Relaxed structures: Mg2YAu

In Mg2YAu, one Y atom in 8 was replaced by Ca, Sc or Er. All runs used one cell of 32 atoms, in which the atoms and the lattice relaxed.

Mg2YAu (F-43m), relaxed in optPBE-vdW (VASP):
{"group": "F-43m", "cell": {"a": 7.03}, "sites": [["Au", "4c", 0.25, 0.25, 0.25], ["Mg", "4b", 0, 0, 0.5], ["Mg", "4d", 0.25, 0.25, 0.75], ["Y", "4a", 0, 0, 0]]}

Ca substituting for Y in Mg2YAu (F-43m), 1 in 8, relaxed in r2SCAN (VASP):
{"group": "F-43m", "cell": {"a": 13.994}, "sites": [["Au", "16e", 0.1247, 0.1247, 0.3753], ["Au", "16e", 0.1285, 0.1285, 0.8715], ["Ca", "4a", 0, 0, 0], ["Mg", "4c", 0.25, 0.25, 0.25], ["Mg", "4d", 0.25, 0.25, 0.75], ["Mg", "16e", 0.1239, 0.1239, 0.1239], ["Mg", "16e", 0.1258, 0.1258, 0.6258], ["Mg", "24f", 0, 0, 0.2512], ["Y", "4b", 0, 0, 0.5], ["Y", "24g", 0.0012, 0.25, 0.25]]}

Ca substituting for Y in Mg2YAu (F-43m), 1 in 8, relaxed in PBEsol (VASP):
{"group": "F-43m", "cell": {"a": 13.891}, "sites": [["Au", "16e", 0.1248, 0.1248, 0.3752], ["Au", "16e", 0.1285, 0.1285, 0.8715], ["Ca", "4a", 0, 0, 0], ["Mg", "4c", 0.25, 0.25, 0.25], ["Mg", "4d", 0.25, 0.25, 0.75], ["Mg", "16e", 0.1241, 0.1241, 0.1241], ["Mg", "16e", 0.1258, 0.1258, 0.6258], ["Mg", "24f", 0, 0, 0.2511], ["Y", "4b", 0, 0, 0.5], ["Y", "24g", 0.0011, 0.25, 0.25]]}

Ca substituting for Y in Mg2YAu (F-43m), 1 in 8, relaxed in optPBE-vdW (VASP):
{"group": "F-43m", "cell": {"a": 14.091}, "sites": [["Au", "16e", 0.1248, 0.1248, 0.3752], ["Au", "16e", 0.1284, 0.1284, 0.8716], ["Ca", "4a", 0, 0, 0], ["Mg", "4c", 0.25, 0.25, 0.25], ["Mg", "4d", 0.25, 0.25, 0.75], ["Mg", "16e", 0.1242, 0.1242, 0.1242], ["Mg", "16e", 0.1256, 0.1256, 0.6256], ["Mg", "24f", 0, 0, 0.251], ["Y", "4b", 0, 0, 0.5], ["Y", "24g", 0.0012, 0.25, 0.25]]}

Sc substituting for Y in Mg2YAu (F-43m), 1 in 8, relaxed in r2SCAN (VASP):
{"group": "F-43m", "cell": {"a": 13.907}, "sites": [["Au", "16e", 0.1202, 0.1202, 0.8798], ["Au", "16e", 0.1245, 0.1245, 0.3755], ["Mg", "4c", 0.25, 0.25, 0.25], ["Mg", "4d", 0.25, 0.25, 0.75], ["Mg", "16e", 0.1207, 0.1207, 0.1207], ["Mg", "16e", 0.1247, 0.1247, 0.6247], ["Mg", "24f", 0, 0, 0.2498], ["Sc", "4a", 0, 0, 0], ["Y", "4b", 0, 0, 0.5], ["Y", "24g", 0.0008, 0.25, 0.25]]}

Sc substituting for Y in Mg2YAu (F-43m), 1 in 8, relaxed in PBEsol (VASP):
{"group": "F-43m", "cell": {"a": 13.807}, "sites": [["Au", "16e", 0.1207, 0.1207, 0.8793], ["Au", "16e", 0.1246, 0.1246, 0.3754], ["Mg", "4c", 0.25, 0.25, 0.25], ["Mg", "4d", 0.25, 0.25, 0.75], ["Mg", "16e", 0.1209, 0.1209, 0.1209], ["Mg", "16e", 0.1248, 0.1248, 0.6248], ["Mg", "24f", 0, 0, 0.25], ["Sc", "4a", 0, 0, 0], ["Y", "4b", 0, 0, 0.5], ["Y", "24g", 0.0008, 0.25, 0.25]]}

Sc substituting for Y in Mg2YAu (F-43m), 1 in 8, relaxed in optPBE-vdW (VASP):
{"group": "F-43m", "cell": {"a": 14.005}, "sites": [["Au", "16e", 0.12, 0.12, 0.88], ["Au", "16e", 0.1246, 0.1246, 0.3754], ["Mg", "4c", 0.25, 0.25, 0.25], ["Mg", "4d", 0.25, 0.25, 0.75], ["Mg", "16e", 0.1208, 0.1208, 0.1208], ["Mg", "16e", 0.1248, 0.1248, 0.6248], ["Mg", "24f", 0, 0, 0.2501], ["Sc", "4a", 0, 0, 0], ["Y", "4b", 0, 0, 0.5], ["Y", "24g", 0.0007, 0.25, 0.25]]}
